Relaxed structures: CuCrS2

One point defect at a time was put into strained CuCrS2: Cr vacancy; S-on-Cu antisite. The perfect cell has 28 atoms. Its lattice was held, and the atoms relaxed.

CuCrS2 (R3m), under +3% of biaxial strain in the (0001) plane, spin-polarized, relaxed in PBEsol (VASP):
{"group": "R3m", "cell": {"a": 3.565, "c": 17.766}, "sites": [["Cr", "3a", 0, 0, 0.9992], ["Cu", "3a", 0, 0, 0.1444], ["S", "3a", 0, 0, 0.2671], ["S", "3a", 0, 0, 0.7456]]}

CuCrS2 (R3m), under +3% of biaxial strain in the (0001) plane, spin-polarized, relaxed in LDA (SIESTA):
{"group": "R3m", "cell": {"a": 3.565, "c": 17.552}, "sites": [["Cr", "3a", 0, 0, 0.9991], ["Cu", "3a", 0, 0, 0.1438], ["S", "3a", 0, 0, 0.2678], ["S", "3a", 0, 0, 0.7456]]}

A neutral Cr vacancy in CuCrS2 (R3m), under +3% of biaxial strain in the (0001) plane, 28-atom cell, spin-polarized, relaxed in PBEsol (VASP):
{"group": "R3", "cell": {"a": 9.433, "c": 17.766}, "sites": [["Cr", "9b", 0.0496, 0.2442, 0.0953], ["Cr", "9b", 0.1447, 0.7191, 0.4275], ["Cu", "3a", 0, 0, 0.5565], ["Cu", "9b", 0.052, 0.238, 0.2403], ["Cu", "9b", 0.1318, 0.7028, 0.5734], ["S", "3a", 0, 0, 0.1746], ["S", "3a", 0, 0, 0.6919], ["S", "9b", 0.0423, 0.2357, 0.8419], ["S", "9b", 0.0503, 0.2531, 0.3621], ["S", "9b", 0.1367, 0.7161, 0.1769], ["S", "9b", 0.1421, 0.7124, 0.697]]}

A neutral Cr vacancy in CuCrS2 (R3m), under +3% of biaxial strain in the (0001) plane, 28-atom cell, spin-polarized, relaxed in LDA (SIESTA):
{"group": "R3", "cell": {"a": 9.433, "c": 17.552}, "sites": [["Cr", "9b", 0.0498, 0.2441, 0.0952], ["Cr", "9b", 0.1449, 0.719, 0.4274], ["Cu", "3a", 0, 0, 0.5555], ["Cu", "9b", 0.0508, 0.2369, 0.2398], ["Cu", "9b", 0.1318, 0.7026, 0.573], ["S", "3a", 0, 0, 0.1743], ["S", "3a", 0, 0, 0.6919], ["S", "9b", 0.0419, 0.2355, 0.8422], ["S", "9b", 0.0506, 0.2543, 0.363], ["S", "9b", 0.137, 0.7163, 0.1765], ["S", "9b", 0.1422, 0.7127, 0.6978]]}

A neutral S-on-Cu antisite in CuCrS2 (R3m), under +3% of biaxial strain in the (0001) plane, 28-atom cell, spin-polarized, relaxed in PBEsol (VASP):
28
Lattice="-3.5654 -4.117 -5.922 -5.3481 1.0293 5.922 -1.7827 5.1463 -5.922" pbc="T T T"
Cu -7.203 1.917 -8.453
Cu -3.573 2.033 -8.451
S -5.366 1.038 -7.239
Cr -7.145 2.057 -5.862
Cr -5.397 -1.024 -5.821
Cr -3.574 2.044 -5.849
S -5.373 -3.146 -4.716
S -3.591 0.001 -4.667
S -7.105 0.082 -4.653
S -8.973 3.044 -4.715
S -1.835 3.156 -4.71
S -5.345 3.025 -4.644
Cu -3.514 -0.006 -2.503
Cu -7.041 0.059 -2.476
Cu -1.978 3.2 -2.523
Cu -5.346 3.084 -2.426
S -5.346 -1.116 -1.433
S -1.75 -1.077 -1.383
S -3.563 2.047 -1.323
S -7.166 2.062 -1.326
S -9.014 -0.94 -1.215
S -5.344 5.051 -1.223
Cr -3.44 -0.181 -0.007
Cr -7.288 -0.078 0.03
Cr -5.337 3.06 0.25
S -5.331 0.682 0.872
S -5.311 2 2.368
Cr -5.368 1.018 5.854

A neutral S-on-Cu antisite in CuCrS2 (R3m), under +3% of biaxial strain in the (0001) plane, 28-atom cell, spin-polarized, relaxed in LDA (SIESTA):
28
Lattice="-3.5654 -4.117 -5.8507 -5.3481 1.0293 5.8507 -1.7827 5.1463 -5.8507" pbc="T T T"
Cu -7.2 1.907 -8.346
Cu -3.57 2.028 -8.34
S -5.362 1.041 -7.152
Cr -3.569 2.044 -5.775
Cr -7.144 2.066 -5.795
Cr -5.403 -1.014 -5.745
S -5.366 -3.145 -4.675
S -8.975 3.043 -4.673
S -1.831 3.16 -4.669
S -3.6 0.011 -4.612
S -7.107 0.092 -4.607
S -5.341 3.015 -4.599
Cu -3.52 0.015 -2.451
Cu -1.951 3.188 -2.484
Cu -7.09 0.018 -2.428
Cu -5.357 3.077 -2.389
S -5.34 -1.123 -1.433
S -1.743 -1.067 -1.379
S -7.166 2.054 -1.307
S -3.566 2.061 -1.302
S -9.013 -0.93 -1.193
S -5.355 5.059 -1.224
Cr -3.434 -0.193 0.004
Cr -7.293 -0.068 0.049
Cr -5.333 3.068 0.244
S -5.324 0.654 0.859
S -5.299 2.008 2.351
Cr -5.365 1.02 5.766
